Relaxed structures: HfSe2

In HfSe2, every Hf atom was replaced by Ge or Sn. Each began in the structure of HfSe2, and the atoms and the lattice relaxed within its symmetry.

HfSe2 (R-3m), relaxed in vdW-DF-cx (SIESTA):
{"group": "R-3m", "cell": {"a": 3.726, "c": 18.743}, "sites": [["Hf", "3a", 0, 0, 0], ["Se", "6c", 0, 0, 0.2492]]}

GeSe2 (R-3m), relaxed in r2SCAN+D3(BJ) (VASP):
{"group": "R-3m", "cell": {"a": 3.587, "c": 18.816}, "sites": [["Ge", "3a", 0, 0, 0], ["Se", "6c", 0, 0, 0.254]]}

GeSe2 (R-3m), relaxed in rev-vdW-DF2 (VASP):
{"group": "R-3m", "cell": {"a": 3.61, "c": 18.634}, "sites": [["Ge", "3a", 0, 0, 0], ["Se", "6c", 0, 0, 0.2511]]}

GeSe2 (R-3m), relaxed in vdW-DF-cx (SIESTA) (doubtful: it relaxed to a cell whose proportions differ from the given one's by over 8%):
{"group": "R-3m", "cell": {"a": 3.679, "c": 17.168}, "sites": [["Ge", "3a", 0, 0, 0], ["Se", "6c", 0, 0, 0.2446]]}

SnSe2 (R-3m), relaxed in vdW-DF-cx (SIESTA):
{"group": "R-3m", "cell": {"a": 3.878, "c": 18.147}, "sites": [["Se", "6c", 0, 0, 0.2448], ["Sn", "3a", 0, 0, 0]]}

GeSe2 (R-3m), held on the lattice of HfSe2, relaxed in r2SCAN+D3(BJ) (VASP):
{"group": "R-3m", "cell": {"a": 3.747, "c": 19.039}, "sites": [["Ge", "3a", 0, 0, 0], ["Se", "6c", 0, 0, 0.257]]}

GeSe2 (R-3m), held on the lattice of HfSe2, relaxed in rev-vdW-DF2 (VASP):
{"group": "R-3m", "cell": {"a": 3.739, "c": 19.025}, "sites": [["Ge", "3a", 0, 0, 0], ["Se", "6c", 0, 0, 0.2545]]}

GeSe2 (R-3m), held on the lattice of HfSe2, relaxed in vdW-DF-cx (SIESTA):
{"group": "R-3m", "cell": {"a": 3.727, "c": 18.738}, "sites": [["Ge", "3a", 0, 0, 0], ["Se", "6c", 0, 0, 0.2525]]}
